Relaxed structures: InN

One point defect at a time was put into InN: N vacancy; O interstitial. The perfect cell has 32 atoms. Its lattice was held, and the atoms relaxed.

A neutral N vacancy in InN (Fm-3m), 32-atom cell, relaxed in PBEsol (VASP):
{"group": "Im-3m", "cell": {"a": 9.3}, "sites": [["In", "8c", 0.25, 0.25, 0.25], ["In", "12d", 0, 0.25, 0.5], ["In", "12e", 0, 0, 0.2519], ["N", "6b", 0, 0, 0.5], ["N", "24h", 0, 0.2492, 0.2492]]}

A neutral O interstitial in InN (Fm-3m), 32-atom cell, relaxed in PBEsol (VASP):
{"group": "R3m", "cell": {"a": 13.153, "c": 8.054}, "sites": [["In", "3a", 0, 0, 0.4999], ["In", "9b", 0.0003, 0.5002, 0.4995], ["In", "9b", 0.0887, 0.1775, 0.1784], ["In", "9b", 0.1742, 0.0871, 0.8245], ["In", "18c", 0.0001, 0.2501, 0.4995], ["N", "3a", 0, 0, 0.9131], ["N", "9b", 0.0867, 0.1734, 0.6548], ["N", "9b", 0.1682, 0.3363, 0.3347], ["N", "9b", 0.1695, 0.0848, 0.3361], ["N", "18c", 0.0014, 0.2487, 0.0029], ["O", "3a", 0, 0, 0.0882]]}
